Computed properties of W3TiC2Ge2 (P3m1)

This crystal was derived from Nb3TiC2Ge2 (P3m1) by replacing Nb by W.

How was it computed?
r2SCAN: meta-GGA DFT (our DFT code), gave the structure
HSE06: hybrid DFT (our DFT code), relaxed for itself
PBEsol: plane-wave DFT (our DFT code), relaxed for itself

Computing times, on virtual CPUs of a shared AMD EPYC server
Method | k-points | One run
r2SCAN (our DFT code) | 13×13×3 | 56 s on 1 CPU
PBEsol (our DFT code) | 13×13×3 | 40 s on 1 CPU
rMS-RPBEl (VASP) | 13×13×3 | not given
r2SCAN+SOC (our DFT code) | 13×13×3 | 2.3 min on 1 CPU
HSE06 (our DFT code) | 11×11×3 | 50 s on 6 CPUs
PBEsol+DMFT (w2dynamics) | 16×16×4 | not given
One run is the wall time to compute the 8-atom cell from scratch, at fixed geometry with those k-points, plus any analysis of its bands, orbitals and charges, which differs between methods. DMFT's k-points and times are for primitive cells, which can have fewer atoms, and one run covers its bands and all the iterations of its loop.

The formation energy's elemental references include diamond-cubic C. HSE06 tends to make a metal's bands too wide and its moments too large, so a GGA is often nearer to measurement. The density of states is a broadened average over interpolated bands, and can be 20% or more from the value at the Fermi level itself.

Where are the atoms?
data_W3TiC2Ge2
_symmetry_space_group_name_H-M 'P3m1'
_symmetry_Int_Tables_number 156
_cell_length_a 3.163
_cell_length_b 3.163
_cell_length_c 12.247
_cell_angle_alpha 90
_cell_angle_beta 90
_cell_angle_gamma 120
loop_
_atom_site_label
_atom_site_fract_x
_atom_site_fract_y
_atom_site_fract_z
C1 0.6667 0.3333 0.4103
C2 0.6667 0.3333 0.9089
Ti1 0 0 0.9995
Ge1 0 0 0.6594
Ge2 0.3333 0.6667 0.1624
W1 0 0 0.3186
W2 0.3333 0.6667 0.4994
W3 0.3333 0.6667 0.8187

What does the calculation predict?
Formation energy (eV/atom): r2SCAN gives −0.158, HSE06 gives −0.150, PBEsol gives −0.228
Volume per atom (Å³): r2SCAN gives 13.26, HSE06 gives 13.11, PBEsol gives 13.06
Bulk modulus (GPa): r2SCAN gives 224, HSE06 gives 236, PBEsol gives 227
Density of states at E_F (states/eV per atom): r2SCAN gives 0.35, HSE06 gives 0.31, PBEsol gives 0.38
Shear modulus (GPa): r2SCAN gives 97, HSE06 gives 103, PBEsol gives 98

It has no band gap in r2SCAN. It has none in HSE06 either. Dynamical mean-field theory (PBEsol+DMFT in w2dynamics; U = 3.7 eV and J = 0.57 eV on Ti d) describes the paramagnet at 600 K. Such results depend on U and J. The paramagnet is a Fermi liquid. It has a mass enhancement of 1.0 and no large unscreened d moment.

What is known of its stability?
At 0 K, PBEsol finds no imaginary vibration at the zone centre.